Relaxed structures: Sb2Se3

One point defect at a time was put into Sb2Se3: Sb vacancy; Se-on-Sb antisite; Li interstitial. The perfect cell has 35 atoms. Its lattice was held, and the atoms relaxed.

A neutral Se-on-Sb antisite in Sb2Se3 (R-3m), 35-atom cell, relaxed in PBE+D3(BJ) (VASP):
{"group": "R3", "cell": {"a": 10.648, "c": 28.058}, "sites": [["Sb", "3a", 0, 0, 0.8867], ["Sb", "9b", 0.0471, 0.2382, 0.5527], ["Sb", "9b", 0.0503, 0.2389, 0.3513], ["Sb", "9b", 0.1373, 0.7088, 0.8865], ["Sb", "9b", 0.1413, 0.7133, 0.6845], ["Se", "3a", 0, 0, 0.0734], ["Se", "3a", 0, 0, 0.2863], ["Se", "3a", 0, 0, 0.4973], ["Se", "3a", 0, 0, 0.6895], ["Se", "9b", 0.0399, 0.2371, 0.1634], ["Se", "9b", 0.0453, 0.2303, 0.7391], ["Se", "9b", 0.051, 0.2394, 0.9518], ["Se", "9b", 0.1404, 0.7138, 0.498], ["Se", "9b", 0.143, 0.7154, 0.0738], ["Se", "9b", 0.1476, 0.7132, 0.2877]]}

A neutral Li interstitial in Sb2Se3 (R-3m), 35-atom cell, relaxed in PBE+D3(BJ) (VASP):
{"group": "R-3", "cell": {"a": 10.648, "c": 28.058}, "sites": [["Li", "3b", 0, 0, 0.5], ["Sb", "6c", 0, 0, 0.3912], ["Sb", "18f", 0.0446, 0.2369, 0.2665], ["Sb", "18f", 0.0507, 0.2369, 0.067], ["Se", "3a", 0, 0, 0], ["Se", "6c", 0, 0, 0.2112], ["Se", "18f", 0.0473, 0.2408, 0.6674], ["Se", "18f", 0.0474, 0.2371, 0.4531], ["Se", "18f", 0.0488, 0.238, 0.8775]]}
